Computed properties of Y3GaAlSb5 (R3m)

This crystal was modelled from In3GaAlSb5 (R3m; itself made from InSb by substitution) by replacing In by Y.

How was it computed?
r2SCAN: meta-GGA DFT (our DFT code), gave the structure
HSE06: hybrid DFT (our DFT code), relaxed for itself
PBEsol: plane-wave DFT (our DFT code), relaxed for itself

Computing times, on virtual CPUs of a shared AMD EPYC server
Method | k-points | One run
r2SCAN (our DFT code) | 8×8×8 | 2.6 min on 2 CPUs
PBEsol (our DFT code) | 8×8×8 | 2.6 min on 1 CPU
r2SCAN+SOC (our DFT code) | 8×8×8 | 2.4 min on 8 CPUs
MS0 (VASP) | 8×8×8 | not given
HSEsol+SOC (our DFT code) | 5×5×5 | 5.1 min on 16 CPUs
HSE06 (our DFT code) | 8×8×8 | 96 s on 16 CPUs
One run is the wall time to compute the 10-atom cell from scratch, at fixed geometry with those k-points, plus any analysis of its bands, orbitals and charges, which differs between methods.

A machine-learned potential finds that this structure, once disturbed, distorts and gains at least 185 meV per atom. Spin-orbit coupling is left out of the properties listed below, though the crystal holds Sb.

What does the calculation predict?
Property | Method and value
Band gap (eV) | r2SCAN gives 0.55, HSE06 gives 0.79, PBEsol gives 0.35
Formation energy (eV/atom) | r2SCAN gives −0.511, HSE06 gives −0.506, PBEsol gives −0.297
Volume per atom (Å³) | r2SCAN gives 36.44, HSE06 gives 36.40, PBEsol gives 35.31
Harmonic-mean electron mass (m_e) | r2SCAN gives 0.069, HSE06 gives 0.077
Harmonic-mean hole mass (m_e) | r2SCAN gives 0.18, HSE06 gives 0.19

In r2SCAN the gap is direct.

What is known of its stability?
At 0 K, r2SCAN finds a vibration that is very soft or unstable.

Where are the atoms?
The crystal is trigonal (R3m). Its primitive cell in POSCAR format:
Y3GaAlSb5
1.0
0 3.9617 -2.2873
0 0 -4.5746
-20.106 -1.3206 2.2873
Al Ga Y Sb
1 1 3 5
Direct
0.3982 0.3982 0.1947
0.6006 0.6006 0.8017
0.9989 0.9989 0.9968
0.2012 0.2012 0.6037
0.7963 0.7963 0.389
0.9479 0.9479 0.8437
0.5563 0.5563 0.6689
0.1512 0.1512 0.4536
0.7454 0.7454 0.2363
0.3539 0.3539 0.0617